Orthorhombic CsMg3ZnNAs2 from first principles

This crystal was modelled from CsMg3ZnPAs2 (Pmm2) by replacing P by N.

Method
HSE06: hybrid DFT (VASP), gave the structure
r2SCAN: meta-GGA DFT (VASP), relaxed for itself
PET-OMat-S: machine-learned potential, relaxed for itself
TPSS: meta-GGA DFT (VASP), at the HSE06 geometry

Computing times, on virtual CPUs of a shared Intel Xeon server
Method | k-points | One run
HSE06 (VASP) | 4×4×2 | 4.5 min on 12 CPUs
r2SCAN (VASP) | 8×8×3 | 4.5 min on 2 CPUs
TPSS (VASP) | 8×8×3 | 9.8 min on 1 CPU
TASK (VASP) | 8×8×3 | 6.9 min on 1 CPU
sX-LDA (VASP) | 5×4×2 | 5.1 min on 12 CPUs
PET-OMat-S | n/a | under 1 s on 1 CPU
One run is the wall time to compute the 8-atom cell from scratch, at fixed geometry with those k-points, plus any analysis of its bands, orbitals and charges, which differs between methods. Semilocal runs correct the energies, forces and stresses of HSE06 (VASP) for a coarse k-mesh, and a single run's time leaves them out.

A machine-learned potential finds that this structure, once disturbed, distorts and gains at least 95 meV per atom. The HSE06 k-mesh is coarse, which can put its gap about 0.05 eV off.

Properties
Band gap (eV): HSE06 gives 0.61, r2SCAN gives 0.26, TPSS gives 0.06
Formation energy (eV/atom): HSE06 gives −0.443, r2SCAN gives −0.525, PET-OMat-S gives −0.393
Volume per atom (Å³): HSE06 gives 22.33, r2SCAN gives 22.29, PET-OMat-S gives 22.94

In HSE06 the gap is indirect; the valence edge is mainly As p. TASK in the program VASP disagrees on the band gap, giving 0.88 eV.

Stability
At 0 K, PET-OMat-S finds it unstable, with imaginary vibration at the zone centre (down to 112i cm⁻¹).

Structure
The crystal is orthorhombic (Pmm2). Its primitive cell in fractional coordinates:
a, b, c = 4.021, 4.265, 10.416 Å; α, β, γ = 90°, 90°, 90°
Mg 0 0.5 0.3822
Mg 0.5 0 0.3537
Mg 0.5 0 0.6176
N 0 0 0.4904
Zn 0 0.5 0.6477
As 0.5 0.5 0.2278
As 0.5 0.5 0.7674
Cs 0 0 0.0066